Crystal record: PtPdCu6 (P4/mmm)

PtPdCu6 was derived from PtNiCu6 (P4/mmm) by replacing Ni by Pd.

How was it computed?
The geometry is from r2SCAN (500 eV cutoff) under symmetry constraints. Values from the hybrid HSE06 and PBEsol follow a separate relaxation.

Computing times, on virtual CPUs of a shared Intel Xeon server
Method | k-points | One run
r2SCAN | 11×11×5 | 2.1 min on 1 CPU
PBEsol | 11×11×5 | 75 s on 1 CPU
r2SCAN+rVV10 | 11×11×5 | 2.6 min on 1 CPU
HSE06 | 9×9×4 | 72 s on 6 CPUs
One run is the wall time to compute the 8-atom cell from scratch, at fixed geometry with those k-points, plus any analysis of its bands, orbitals and charges, which differs between methods.

The resistivity is only the part that phonons cause in a perfect, ordered crystal, by the Boltzmann equation with harmonic phonons and no thermal expansion. In tests, half of 74 compounds measured 1.1 to 2 times r2SCAN's value, or 1.2 to 2.1 times PBEsol's, in part from their defects. A quarter measured more, carbides often several times as much, and a few about a third less than was computed. Spin-orbit coupling is left out, and can matter with Pt: in tests with Ta, W, Re, Ir and Pt, leaving it out put the resistivity 4 to 36% low. The mean over directions is the inverse of the mean conductivity, and is near a polycrystal's value. HSE06 tends to make a metal's bands too wide and its moments too large, so a GGA is often nearer to measurement.

Where are the atoms?
data_PtPdCu6
_symmetry_space_group_name_H-M 'P4/mmm'
_symmetry_Int_Tables_number 123
_cell_length_a 3.681
_cell_length_b 3.681
_cell_length_c 7.349
_cell_angle_alpha 90
_cell_angle_beta 90
_cell_angle_gamma 90
loop_
_atom_site_label
_atom_site_fract_x
_atom_site_fract_y
_atom_site_fract_z
Pd1 0 0 0
Cu1 0.5 0.5 0
Cu2 0.5 0.5 0.5
Cu3 0 0.5 0.2496
Pt1 0 0 0.5

What is known of its stability?
At 0 K, r2SCAN finds no imaginary vibration in a supercell of 256 atoms.

What does the calculation predict?
Property | r2SCAN | HSE06 | PBEsol
Formation energy (eV/atom) | −0.129 | −0.176 | −0.111
Volume per atom (Å³) | 12.45 | 12.80 | 12.27
Resistivity from phonons at 300 K (mean over directions), in μΩ cm | 3.26 | n/a | 3.23
Bulk modulus (GPa) | n/a | n/a | 187

It has no band gap in r2SCAN. It has none in HSE06 either.